Relaxed structures: TaN

The outermost plane of Ta on both faces of a (11-20) film of TaN was replaced by V, Nb or W. The film has 12 atoms in its cell. They relaxed, at the in-plane lattice that an earlier step gave it.

A (11-20) film of TaN, about 9 Å thick, relaxed in PBEsol (VASP):
12
Lattice="2.8708 0 0 0 5.0637 0 0 0 20.3154" pbc="T T F"
Ta 1.435 2.635 6.584
N 0 4.096 6.648
Ta 1.435 5.061 7.925
N 0 1.678 7.954
Ta 1.435 2.544 9.43
N 0 4.241 9.431
Ta 1.435 0.013 10.886
N 0 1.71 10.885
Ta 1.435 2.529 12.39
N 0 4.21 12.362
Ta 1.435 0.103 13.731
N 0 1.564 13.668

A (11-20) film of TaN, about 9 Å thick, with V for the outermost Ta, spin-polarized, relaxed in PBEsol (VASP):
12
Lattice="2.8708 0 0 0 5.0637 0 0 0 20.138" pbc="T T F"
N 0 4.022 6.616
V 1.435 2.691 6.678
Ta 1.435 0.006 7.816
N 0 1.682 7.881
Ta 1.435 2.542 9.348
N 0 4.248 9.34
Ta 1.435 0.01 10.79
N 0 1.716 10.798
Ta 1.435 2.537 12.322
N 0 4.214 12.257
V 1.435 0.159 13.46
N 0 1.49 13.522

A (11-20) film of TaN, about 9 Å thick, with Nb for the outermost Ta, relaxed in PBEsol (VASP):
12
Lattice="2.8708 0 0 0 5.0637 0 0 0 20.138" pbc="T T F"
Nb 1.435 2.634 6.489
N 0 4.104 6.568
Ta 1.435 0 7.839
N 0 1.673 7.88
Ta 1.435 2.541 9.337
N 0 4.239 9.342
Ta 1.435 0.009 10.801
N 0 1.707 10.796
Ta 1.435 2.532 12.299
N 0 4.205 12.258
Nb 1.435 0.103 13.649
N 0 1.572 13.57

A (11-20) film of TaN, about 9 Å thick, with W for the outermost Ta, relaxed in PBEsol (VASP):
12
Lattice="2.8708 0 0 0 5.0637 0 0 0 20.138" pbc="T T F"
W 1.435 2.623 6.596
N 0 4.054 6.554
Ta 1.435 0.018 7.802
N 0 1.68 7.907
N 0 4.256 9.332
Ta 1.435 2.56 9.356
Ta 1.435 0.028 10.782
N 0 1.724 10.806
N 0 4.212 12.231
Ta 1.435 2.55 12.336
W 1.435 0.091 13.542
N 0 1.522 13.584
